Relaxed structures: RhZn2Ga

Films of RhZn2Ga were cut with (0001) or (11-20) faces. Each has the bulk's composition, and bare surfaces. Indices refer to the conventional cell of the ordered crystal (P63/mmc). The in-plane lattice was held at the bulk's, and all atoms relaxed.

The (11-20) surface of RhZn2Ga (P63/mmc), 10.4 Å film, relaxed in r2SCAN:
40
Lattice="7.9692 0 0 0 7.2474 0 0 0 21.3455" pbc="T T F"
Ga 5.977 3.438 6.38
Ga 1.992 3.809 6.38
Rh 5.977 1.037 6.604
Zn 0.556 1.179 6.587
Zn 3.429 1.179 6.587
Zn 4.54 6.068 6.587
Zn 7.414 6.068 6.587
Rh 1.992 6.21 6.604
Rh 1.992 2.425 8.433
Rh 5.977 4.823 8.433
Zn 4.595 2.45 8.61
Zn 7.359 2.45 8.61
Zn 0.61 4.798 8.61
Zn 3.375 4.798 8.61
Ga 1.992 0.006 8.72
Ga 5.977 7.242 8.72
Zn 0.585 1.203 10.673
Zn 3.4 1.203 10.673
Rh 5.977 1.36 10.673
Ga 1.992 3.46 10.673
Ga 5.977 3.788 10.673
Rh 1.992 5.887 10.673
Zn 4.569 6.044 10.673
Zn 7.384 6.044 10.673
Ga 1.992 0.006 12.626
Ga 5.977 7.242 12.626
Zn 4.595 2.45 12.736
Zn 7.359 2.45 12.736
Zn 0.61 4.798 12.736
Zn 3.375 4.798 12.736
Rh 1.992 2.425 12.912
Rh 5.977 4.823 12.912
Rh 5.977 1.037 14.741
Rh 1.992 6.21 14.741
Zn 0.556 1.179 14.758
Zn 3.429 1.179 14.758
Zn 4.54 6.068 14.758
Zn 7.414 6.068 14.758
Ga 5.977 3.438 14.965
Ga 1.992 3.809 14.965

The (11-20) surface of RhZn2Ga (P63/mmc), 10.4 Å film, relaxed in PBEsol:
40
Lattice="7.9106 0 0 0 7.2276 0 0 0 21.3455" pbc="T T F"
Ga 5.933 3.441 6.374
Ga 1.978 3.786 6.374
Rh 5.933 1.042 6.609
Zn 0.558 1.178 6.591
Zn 3.397 1.178 6.591
Zn 4.513 6.049 6.591
Zn 7.352 6.049 6.591
Rh 1.978 6.186 6.609
Rh 1.978 2.424 8.44
Rh 5.933 4.804 8.44
Zn 4.564 2.44 8.613
Zn 7.302 2.44 8.613
Zn 0.609 4.788 8.613
Zn 3.346 4.788 8.613
Ga 1.978 0.009 8.719
Ga 5.933 7.219 8.719
Zn 0.583 1.198 10.673
Zn 3.372 1.198 10.673
Rh 5.933 1.354 10.673
Ga 1.978 3.454 10.673
Ga 5.933 3.774 10.673
Rh 1.978 5.873 10.673
Zn 4.538 6.029 10.673
Zn 7.328 6.029 10.673
Ga 1.978 0.009 12.626
Ga 5.933 7.219 12.626
Zn 4.564 2.44 12.732
Zn 7.302 2.44 12.732
Zn 0.609 4.788 12.732
Zn 3.346 4.788 12.732
Rh 1.978 2.424 12.905
Rh 5.933 4.804 12.905
Rh 5.933 1.042 14.736
Rh 1.978 6.186 14.736
Zn 0.558 1.178 14.754
Zn 3.397 1.178 14.754
Zn 4.513 6.049 14.754
Zn 7.352 6.049 14.754
Ga 5.933 3.441 14.972
Ga 1.978 3.786 14.972
